Relaxed structures: MoB

Films of MoB with (110) faces were cut to different thicknesses. Each has the bulk's composition, and bare surfaces. The in-plane lattice was held at the bulk's, and all atoms relaxed.

The (110) surface of MoB (I41/amd), 4.4 Å film, relaxed in PBEsol (VASP):
16
Lattice="4.3898 0 0 -2.1949 8.4485 0 0 0 16.2924" pbc="T T F"
B 1.126 1.396 6.806
B 2.167 2.828 6.806
B 0.028 5.621 6.806
B 1.069 7.052 6.806
Mo 3.301 0.862 7.161
Mo -0.009 3.362 7.161
Mo 2.204 5.087 7.161
Mo -1.107 7.586 7.161
Mo 1.107 0.862 9.132
Mo 2.186 3.362 9.132
Mo 0.009 5.087 9.132
Mo 1.088 7.586 9.132
B 3.321 1.396 9.486
B -0.028 2.828 9.486
B 2.223 5.621 9.486
B -1.126 7.052 9.486

The (110) surface of MoB (I41/amd), 5.5 Å film, relaxed in PBEsol (VASP):
20
Lattice="4.3898 0 0 -2.1949 8.4485 0 0 0 17.3899" pbc="T T F"
B 1.121 1.539 6.514
B 1.074 6.91 6.514
Mo 3.3 0.855 6.661
Mo -1.105 7.593 6.661
B 2.177 2.718 7.382
B 0.017 5.731 7.382
Mo 0.003 3.305 7.671
Mo 2.192 5.144 7.671
Mo 1.097 0.859 8.695
B 3.292 1.634 8.695
B -1.097 6.815 8.695
Mo 1.097 7.589 8.695
Mo 2.192 3.305 9.719
Mo 0.003 5.144 9.719
B 0.017 2.718 10.008
B 2.177 5.731 10.008
Mo 3.285 0.855 10.728
Mo -1.09 7.593 10.728
B 1.074 1.539 10.876
B 1.121 6.91 10.876

The (110) surface of MoB (I41/amd), 6.6 Å film, relaxed in PBEsol (VASP):
24
Lattice="4.3898 0 0 -2.1949 8.4485 0 0 0 18.4873" pbc="T T F"
B 1.115 1.492 6.57
B 1.08 6.956 6.57
Mo 3.296 0.845 6.727
Mo -1.101 7.603 6.727
B 2.162 2.778 7.169
B 0.033 5.671 7.169
Mo -0.022 3.314 7.596
Mo 2.217 5.134 7.596
Mo 1.121 0.867 8.799
B 3.302 1.565 8.782
B -1.107 6.884 8.782
Mo 1.074 7.581 8.799
B -0.009 2.659 9.706
Mo 2.171 3.357 9.689
Mo 0.024 5.092 9.689
B 2.204 5.789 9.706
Mo 3.314 0.91 10.891
Mo -1.119 7.539 10.891
B 1.131 1.447 11.318
B 1.064 7.002 11.318
Mo -0.004 3.379 11.76
Mo 2.199 5.07 11.76
B 2.178 2.732 11.918
B 0.017 5.717 11.918
